Relaxed structures: BaCa2MgSe4

In BaCa2MgSe4, one Se atom in 16 (next to 4 Ca) was replaced by As or Te. All runs used one cell of 32 atoms, in which the atoms and the lattice relaxed.

BaCa2MgSe4 (Cmcm), relaxed in HSE06:
{"group": "Cmcm", "cell": {"a": 4.279, "b": 14.429, "c": 14.664}, "sites": [["Ba", "4c", 0, 0.1202, 0.75], ["Ca", "8f", 0, 0.3716, 0.5492], ["Mg", "4c", 0, 0.1522, 0.25], ["Se", "4a", 0, 0, 0], ["Se", "4c", 0, 0.4454, 0.75], ["Se", "8f", 0, 0.2623, 0.1176]]}

BaCa2MgSe4 (Cmcm), relaxed in PBEsol:
{"group": "Cmcm", "cell": {"a": 4.242, "b": 14.259, "c": 14.439}, "sites": [["Ba", "4c", 0, 0.1217, 0.75], ["Ca", "8f", 0, 0.3718, 0.5498], ["Mg", "4c", 0, 0.1503, 0.25], ["Se", "4a", 0, 0, 0], ["Se", "4c", 0, 0.4487, 0.75], ["Se", "8f", 0, 0.2626, 0.1167]]}

As substituting for Se (next to 4 Ca) in BaCa2MgSe4 (Cmcm), 1 in 16, spin-polarized, relaxed in HSE06:
{"group": "P-1", "cell": {"a": 7.532, "b": 8.578, "c": 15.328, "alpha": 73.75, "beta": 86.3, "gamma": 73.46}, "sites": [["As", "1a", 0, 0, 0], ["Ba", "2i", 0.2382, 0.0741, 0.7331], ["Ba", "2i", 0.24, 0.5626, 0.7537], ["Ca", "2i", 0.2559, 0.4623, 0.4494], ["Ca", "2i", 0.2562, 0.9605, 0.4492], ["Ca", "2i", 0.2608, 0.6577, 0.0488], ["Ca", "2i", 0.2618, 0.163, 0.0485], ["Mg", "2i", 0.3057, 0.8001, 0.2473], ["Mg", "2i", 0.3064, 0.2993, 0.2486], ["Se", "1c", 0, 0.5, 0], ["Se", "2i", 0.01, 0.2422, 0.5101], ["Se", "2i", 0.1104, 0.5978, 0.2485], ["Se", "2i", 0.1106, 0.0983, 0.2495], ["Se", "2i", 0.467, 0.1896, 0.8796], ["Se", "2i", 0.4699, 0.695, 0.8803], ["Se", "2i", 0.4779, 0.8186, 0.6158], ["Se", "2i", 0.4781, 0.3261, 0.6164]]}

As substituting for Se (next to 4 Ca) in BaCa2MgSe4 (Cmcm), 1 in 16, spin-polarized, relaxed in PBEsol:
{"group": "P-1", "cell": {"a": 7.446, "b": 8.508, "c": 15.072, "alpha": 73.62, "beta": 83.72, "gamma": 73.41}, "sites": [["As", "1a", 0, 0, 0], ["Ba", "2i", 0.243, 0.8064, 0.2658], ["Ba", "2i", 0.2437, 0.3118, 0.2534], ["Ca", "2i", 0.2543, 0.9113, 0.5521], ["Ca", "2i", 0.2546, 0.4094, 0.5524], ["Ca", "2i", 0.2617, 0.7054, 0.9523], ["Ca", "2i", 0.262, 0.2114, 0.9524], ["Mg", "2i", 0.2998, 0.5486, 0.7532], ["Mg", "2i", 0.3003, 0.0479, 0.7549], ["Se", "1c", 0, 0.5, 0], ["Se", "2i", 0.0062, 0.751, 0.4944], ["Se", "2i", 0.1018, 0.3482, 0.7525], ["Se", "2i", 0.1021, 0.8484, 0.7533], ["Se", "2i", 0.4653, 0.0704, 0.1201], ["Se", "2i", 0.4684, 0.575, 0.1199], ["Se", "2i", 0.4798, 0.4346, 0.3855], ["Se", "2i", 0.4799, 0.94, 0.385]]}

As substituting for Se (next to 4 Ca) in BaCa2MgSe4 (Cmcm), 1 in 16, spin-polarized, relaxed in r2SCAN:
{"group": "P-1", "cell": {"a": 7.531, "b": 8.581, "c": 15.301, "alpha": 73.72, "beta": 84.56, "gamma": 73.45}, "sites": [["As", "1a", 0, 0, 0], ["Ba", "2i", 0.2372, 0.8084, 0.2648], ["Ba", "2i", 0.2378, 0.316, 0.248], ["Ca", "2i", 0.2563, 0.9116, 0.5504], ["Ca", "2i", 0.2564, 0.4097, 0.5506], ["Ca", "2i", 0.2609, 0.7063, 0.9515], ["Ca", "2i", 0.2616, 0.2114, 0.9517], ["Mg", "2i", 0.3075, 0.047, 0.7527], ["Mg", "2i", 0.3075, 0.5476, 0.7514], ["Se", "1c", 0, 0.5, 0], ["Se", "2i", 0.0073, 0.7515, 0.493], ["Se", "2i", 0.1124, 0.3469, 0.7506], ["Se", "2i", 0.1125, 0.8462, 0.7515], ["Se", "2i", 0.4665, 0.0702, 0.1198], ["Se", "2i", 0.4696, 0.5753, 0.1193], ["Se", "2i", 0.4776, 0.4351, 0.3845], ["Se", "2i", 0.4777, 0.9416, 0.384]]}

Te substituting for Se (next to 4 Ca) in BaCa2MgSe4 (Cmcm), 1 in 16, relaxed in HSE06:
{"group": "P-1", "cell": {"a": 7.554, "b": 8.621, "c": 15.288, "alpha": 73.63, "beta": 84.47, "gamma": 73.43}, "sites": [["Ba", "2i", 0.2372, 0.0656, 0.7523], ["Ba", "2i", 0.2373, 0.5642, 0.7512], ["Ca", "2i", 0.2572, 0.9595, 0.4516], ["Ca", "2i", 0.2583, 0.4595, 0.4526], ["Ca", "2i", 0.2644, 0.6471, 0.0532], ["Ca", "2i", 0.2671, 0.1671, 0.0524], ["Mg", "2i", 0.3047, 0.7982, 0.2508], ["Mg", "2i", 0.3064, 0.2966, 0.254], ["Se", "1c", 0, 0.5, 0], ["Se", "2i", 0.0003, 0.2502, 0.4999], ["Se", "2i", 0.1123, 0.5945, 0.2526], ["Se", "2i", 0.1129, 0.0968, 0.2519], ["Se", "2i", 0.4718, 0.6905, 0.8808], ["Se", "2i", 0.4721, 0.8234, 0.6173], ["Se", "2i", 0.4735, 0.192, 0.8821], ["Se", "2i", 0.4751, 0.322, 0.6183], ["Te", "1a", 0, 0, 0]]}

Te substituting for Se (next to 4 Ca) in BaCa2MgSe4 (Cmcm), 1 in 16, relaxed in PBEsol:
{"group": "P-1", "cell": {"a": 7.464, "b": 8.546, "c": 15.063, "alpha": 73.53, "beta": 84.29, "gamma": 73.37}, "sites": [["Ba", "2i", 0.2402, 0.0648, 0.7523], ["Ba", "2i", 0.2405, 0.563, 0.7519], ["Ca", "2i", 0.2569, 0.9598, 0.4512], ["Ca", "2i", 0.2582, 0.4597, 0.4522], ["Ca", "2i", 0.2641, 0.6467, 0.054], ["Ca", "2i", 0.2664, 0.1669, 0.0533], ["Mg", "2i", 0.3004, 0.7992, 0.251], ["Mg", "2i", 0.3024, 0.2974, 0.2544], ["Se", "1c", 0, 0.5, 0], ["Se", "2i", 0.0005, 0.25, 0.5002], ["Se", "2i", 0.1054, 0.596, 0.253], ["Se", "2i", 0.1058, 0.0985, 0.2523], ["Se", "2i", 0.4707, 0.6907, 0.8814], ["Se", "2i", 0.4713, 0.824, 0.6165], ["Se", "2i", 0.4731, 0.1913, 0.883], ["Se", "2i", 0.4745, 0.3226, 0.6176], ["Te", "1a", 0, 0, 0]]}

Te substituting for Se (next to 4 Ca) in BaCa2MgSe4 (Cmcm), 1 in 16, relaxed in r2SCAN:
{"group": "P-1", "cell": {"a": 7.555, "b": 8.623, "c": 15.276, "alpha": 73.62, "beta": 84.56, "gamma": 73.42}, "sites": [["Ba", "2i", 0.2352, 0.0665, 0.7514], ["Ba", "2i", 0.2354, 0.5648, 0.751], ["Ca", "2i", 0.2574, 0.9595, 0.4516], ["Ca", "2i", 0.2585, 0.4594, 0.4525], ["Ca", "2i", 0.2649, 0.6472, 0.0529], ["Ca", "2i", 0.2675, 0.167, 0.0522], ["Mg", "2i", 0.3066, 0.7977, 0.2507], ["Mg", "2i", 0.3083, 0.2962, 0.2537], ["Se", "1c", 0, 0.5, 0], ["Se", "2i", 0.0006, 0.2499, 0.5003], ["Se", "2i", 0.1145, 0.594, 0.2526], ["Se", "2i", 0.1151, 0.0963, 0.2519], ["Se", "2i", 0.4713, 0.6905, 0.8812], ["Se", "2i", 0.4719, 0.8236, 0.6167], ["Se", "2i", 0.473, 0.1919, 0.8824], ["Se", "2i", 0.4748, 0.3225, 0.6177], ["Te", "1a", 0, 0, 0]]}
